Crystal record: CaVOF4 (Fdd2)

The starting structure is that of BaVOF4 (Fdd2), with Ba replaced by Ca.

Method
VASP relaxed the atoms and the lattice in PBE+U, with PBE PAW potentials (O, F, Ca_pv, V_pv), a 520 eV cutoff, Gaussian smearing of 0.05 eV, U = 3.25 eV on V d and 4×4×4 k-points along the computed cell's own vectors. r2SCAN was run once at that geometry, with no U, from the same starting spins. The spins are collinear and spin–orbit coupling is left out, so no moment has an orbital part. An atom's moment is the part within a sphere round it, so the atoms' moments needn't add up to the cell's. In a test, such moments on V to Ni lay typically 0.2 to 0.4 μB from measured ordered moments. In a test, a search of spin orders like the one below ended with antiparallel spins for three in four known antiferromagnets, and with parallel ones for seven in eight ferromagnets.

Computing times, on virtual CPUs of a shared Intel Xeon server
Method | k-points | Work | Runs | Total CPU time
PBE+U (VASP) | 4×4×4 | 1 cell of 28 atoms, relaxed | 7 | 9 h
r2SCAN (VASP) | 4×4×4 | 1 cell of 28 atoms, fixed geometry | 1 | 3.9 h
A total includes any relaxation, mostly from another method's geometry, and further runs for band edges, spin states, other properties or references, whose cells and meshes can differ.

The atoms moved far, or the cell changed much in shape, as it relaxed. So its bonds may not be those of the starting structure. The PBE+U formation energy is against the pure elements, each relaxed by the same method but with no U on V. It includes the fitted corrections of Wang et al. (2021) that the Materials Project uses: −0.687 eV for each O, −0.462 eV for each F and −1.700 eV for each V. In a test on known compounds, such values lay typically 0.05 eV per atom from measured enthalpies, and over 0.18 in one case of ten. It doesn't show whether the crystal is stable against other compounds.

Structure
The crystal is orthorhombic, Fdd2 (No. 43), with a = 10.171 Å, b = 25.560 Å, c = 6.621 Å. These and the sites are of the conventional cell, and the computed one has 28 atoms.

Element | Site | Position | Spin moment in PBE+U (μB) | Spin moment in r2SCAN (μB)
O | 16b | 0.0803, 0.0436, 0.4421 | −0.09 | −0.12
F | 16b | 0.0465, 0.2361, 0.3685 | 0.01 | 0.01
F | 16b | 0.1680, 0.1458, 0.4063 | 0.00 | 0.01
F | 16b | 0.0824, 0.1789, 0.0242 | 0.01 | 0.01
F | 16b | 0.0710, 0.3508, 0.0194 | 0.00 | 0.01
Ca | 16b | 0.0980, 0.1974, 0.6956 | 0.00 | 0.00
V | 16b | 0.2176, 0.0763, 0.4983 | 1.05 | 1.04

Results
Property | Method and value
Net spin moment of the 28-atom cell | PBE+U gives 4.00 μB, r2SCAN gives 4.00 μB
Formation energy | PBE+U gives −3.409 eV/atom
Volume | PBE+U gives 15.37 Å³ per atom

In PBE+U the state given has parallel spins, and a gap at the computed k-points. Its spins started with sizes of 3 μB on V. The crystal was first relaxed from a start with parallel spins, and two other patterns of signs were then tried at that geometry. The first state is the one given. The nearest other had antiparallel spins that cancel, and lay within 1 meV per atom of V of it, above or below. So small a difference leaves the true order open. The relaxation kept the symmetry of the atoms and their starting spins. Any distortions of under 0.02 Å were then averaged out.